Relaxed structures: Fe2Co

In Fe2Co, one Co atom in 18 was replaced by Ni, Cu or Pd. All runs used one cell of 54 atoms, in which the atoms and the lattice relaxed.

Fe2Co (P-6m2), relaxed in r2SCAN:
{"group": "P-6m2", "cell": {"a": 2.43, "c": 11.595}, "sites": [["Co", "2i", "2/3", "1/3", 0.1667], ["Fe", "1c", "1/3", "2/3", 0], ["Fe", "1f", "2/3", "1/3", 0.5], ["Fe", "2h", "1/3", "2/3", 0.3359]]}

Fe2Co (P-6m2), relaxed in r2SCAN+rVV10:
{"group": "P-6m2", "cell": {"a": 2.424, "c": 11.566}, "sites": [["Co", "2i", "2/3", "1/3", 0.1667], ["Fe", "1c", "1/3", "2/3", 0], ["Fe", "1f", "2/3", "1/3", 0.5], ["Fe", "2h", "1/3", "2/3", 0.3358]]}

Cu substituting for Co in Fe2Co (P-6m2), 1 in 18, spin-polarized, relaxed in r2SCAN:
{"group": "P3m1", "cell": {"a": 7.478, "c": 12.953}, "sites": [["Co", "1a", 0, 0, 0.163], ["Co", "1b", "1/3", "2/3", 0.1669], ["Co", "1b", "1/3", "2/3", 0.8346], ["Co", "1c", "2/3", "1/3", 0.1644], ["Co", "1c", "2/3", "1/3", 0.8334], ["Co", "6e", 0.3308, 0.0027, 0.8344], ["Co", "6e", 0.3339, 0.0013, 0.1652], ["Cu", "1a", 0, 0, 0.8346], ["Fe", "1a", 0, 0, 0.5032], ["Fe", "1b", "1/3", "2/3", 0.4975], ["Fe", "1c", "2/3", "1/3", 0.5011], ["Fe", "3d", 0.2217, 0.4433, 0.3306], ["Fe", "3d", 0.2219, 0.111, 0.3318], ["Fe", "3d", 0.2228, 0.4456, 0.6673], ["Fe", "3d", 0.2229, 0.4457, 0.0015], ["Fe", "3d", 0.224, 0.112, 0.9964], ["Fe", "3d", 0.2243, 0.1122, 0.6721], ["Fe", "3d", 0.5545, 0.1091, 0.6705], ["Fe", "3d", 0.5546, 0.1091, 0.9978], ["Fe", "3d", 0.5554, 0.1108, 0.3318], ["Fe", "6e", 0.3337, 0.0005, 0.5008]]}

Cu substituting for Co in Fe2Co (P-6m2), 1 in 18, spin-polarized, relaxed in PBEsol (doubtful):
{"group": "P3m1", "cell": {"a": 7.308, "c": 11.683}, "sites": [["Co", "1a", 0, 0, 0.1704], ["Co", "1b", "1/3", "2/3", 0.1696], ["Co", "1b", "1/3", "2/3", 0.8308], ["Co", "1c", "2/3", "1/3", 0.1683], ["Co", "1c", "2/3", "1/3", 0.8319], ["Co", "6e", 0.0002, 0.335, 0.8323], ["Co", "6e", 0.0002, 0.3333, 0.1686], ["Cu", "1a", 0, 0, 0.8313], ["Fe", "1a", 0, 0, 0.4986], ["Fe", "1b", "1/3", "2/3", 0.5], ["Fe", "1c", "2/3", "1/3", 0.5], ["Fe", "3d", 0.2217, 0.4434, 0.3364], ["Fe", "3d", 0.222, 0.444, 0.6628], ["Fe", "3d", 0.2233, 0.1116, 0.3359], ["Fe", "3d", 0.2242, 0.4484, 0.0009], ["Fe", "3d", 0.2265, 0.1132, 0.0021], ["Fe", "3d", 0.227, 0.1135, 0.6615], ["Fe", "3d", 0.5549, 0.1098, 0.0007], ["Fe", "3d", 0.5553, 0.1107, 0.663], ["Fe", "3d", 0.5558, 0.1116, 0.3362], ["Fe", "6e", 0.0002, 0.3335, 0.4992]]}

Cu substituting for Co in Fe2Co (P-6m2), 1 in 18, spin-polarized, relaxed in r2SCAN+rVV10:
{"group": "P3m1", "cell": {"a": 7.459, "c": 12.893}, "sites": [["Co", "1a", 0, 0, 0.1634], ["Co", "1b", "1/3", "2/3", 0.1671], ["Co", "1b", "1/3", "2/3", 0.8353], ["Co", "1c", "2/3", "1/3", 0.1637], ["Co", "1c", "2/3", "1/3", 0.8329], ["Co", "6e", 0.3307, 0.0027, 0.8345], ["Co", "6e", 0.3344, 0.0018, 0.165], ["Cu", "1a", 0, 0, 0.8346], ["Fe", "1a", 0, 0, 0.5031], ["Fe", "1b", "1/3", "2/3", 0.4971], ["Fe", "1c", "2/3", "1/3", 0.5012], ["Fe", "3d", 0.2217, 0.4434, 0.33], ["Fe", "3d", 0.2217, 0.1109, 0.3318], ["Fe", "3d", 0.2228, 0.4456, 0.0022], ["Fe", "3d", 0.223, 0.4459, 0.6677], ["Fe", "3d", 0.2238, 0.1119, 0.9968], ["Fe", "3d", 0.2241, 0.112, 0.6719], ["Fe", "3d", 0.5544, 0.1088, 0.6707], ["Fe", "3d", 0.5546, 0.1091, 0.997], ["Fe", "3d", 0.5553, 0.1107, 0.3317], ["Fe", "6e", 0.3334, 0.0003, 0.5007]]}

Pd substituting for Co in Fe2Co (P-6m2), 1 in 18, spin-polarized, relaxed in r2SCAN:
{"group": "P3m1", "cell": {"a": 7.522, "c": 12.929}, "sites": [["Co", "1a", 0, 0, 0.1735], ["Co", "1b", "1/3", "2/3", 0.1723], ["Co", "1b", "1/3", "2/3", 0.8445], ["Co", "1c", "2/3", "1/3", 0.1505], ["Co", "1c", "2/3", "1/3", 0.817], ["Co", "6e", 0.004, 0.3317, 0.1658], ["Co", "6e", 0.3477, 0.0053, 0.8355], ["Fe", "1a", 0, 0, 0.5087], ["Fe", "1b", "1/3", "2/3", 0.5155], ["Fe", "1c", "2/3", "1/3", 0.4779], ["Fe", "3d", 0.2199, 0.4397, 0.6793], ["Fe", "3d", 0.2202, 0.4403, 0.0017], ["Fe", "3d", 0.2238, 0.4476, 0.3378], ["Fe", "3d", 0.2258, 0.1129, 0.671], ["Fe", "3d", 0.2259, 0.113, 0.3338], ["Fe", "3d", 0.2268, 0.1134, 0.0072], ["Fe", "3d", 0.5533, 0.1065, 0.3172], ["Fe", "3d", 0.5548, 0.1097, 0.9947], ["Fe", "3d", 0.5553, 0.1107, 0.6574], ["Fe", "6e", 0.0013, 0.3338, 0.4987], ["Pd", "1a", 0, 0, 0.8398]]}

Pd substituting for Co in Fe2Co (P-6m2), 1 in 18, spin-polarized, relaxed in PBEsol (doubtful):
{"group": "P3m1", "cell": {"a": 7.326, "c": 11.685}, "sites": [["Co", "1a", 0, 0, 0.1695], ["Co", "1b", "1/3", "2/3", 0.168], ["Co", "1b", "1/3", "2/3", 0.8321], ["Co", "1c", "2/3", "1/3", 0.1695], ["Co", "1c", "2/3", "1/3", 0.8317], ["Co", "6e", 0.0005, 0.3347, 0.169], ["Co", "6e", 0.3405, 0.0012, 0.8321], ["Fe", "1a", 0, 0, 0.4984], ["Fe", "1b", "1/3", "2/3", 0.5], ["Fe", "1c", "2/3", "1/3", 0.4993], ["Fe", "3d", 0.2212, 0.4423, 0], ["Fe", "3d", 0.2218, 0.4437, 0.6631], ["Fe", "3d", 0.2224, 0.4448, 0.3364], ["Fe", "3d", 0.2239, 0.1119, 0.3359], ["Fe", "3d", 0.2265, 0.1133, 0.0055], ["Fe", "3d", 0.2277, 0.1138, 0.6592], ["Fe", "3d", 0.555, 0.1101, 0.6624], ["Fe", "3d", 0.5552, 0.1104, 0.0013], ["Fe", "3d", 0.5556, 0.1112, 0.3362], ["Fe", "6e", 0.3342, 0.0001, 0.4989], ["Pd", "1a", 0, 0, 0.8318]]}

Pd substituting for Co in Fe2Co (P-6m2), 1 in 18, spin-polarized, relaxed in r2SCAN+rVV10:
{"group": "P3m1", "cell": {"a": 7.499, "c": 12.874}, "sites": [["Co", "1a", 0, 0, 0.1732], ["Co", "1b", "1/3", "2/3", 0.1709], ["Co", "1b", "1/3", "2/3", 0.8434], ["Co", "1c", "2/3", "1/3", 0.1515], ["Co", "1c", "2/3", "1/3", 0.8184], ["Co", "6e", 0.0041, 0.3322, 0.1656], ["Co", "6e", 0.3474, 0.0053, 0.8355], ["Fe", "1a", 0, 0, 0.5087], ["Fe", "1b", "1/3", "2/3", 0.5148], ["Fe", "1c", "2/3", "1/3", 0.479], ["Fe", "3d", 0.2198, 0.4396, 0.6791], ["Fe", "3d", 0.2204, 0.4409, 0.0008], ["Fe", "3d", 0.2238, 0.4476, 0.3372], ["Fe", "3d", 0.2255, 0.1127, 0.3338], ["Fe", "3d", 0.226, 0.113, 0.6712], ["Fe", "3d", 0.2271, 0.1136, 0.0072], ["Fe", "3d", 0.5533, 0.1066, 0.318], ["Fe", "3d", 0.5549, 0.1098, 0.995], ["Fe", "3d", 0.5554, 0.1109, 0.658], ["Fe", "6e", 0.0015, 0.334, 0.4988], ["Pd", "1a", 0, 0, 0.84]]}
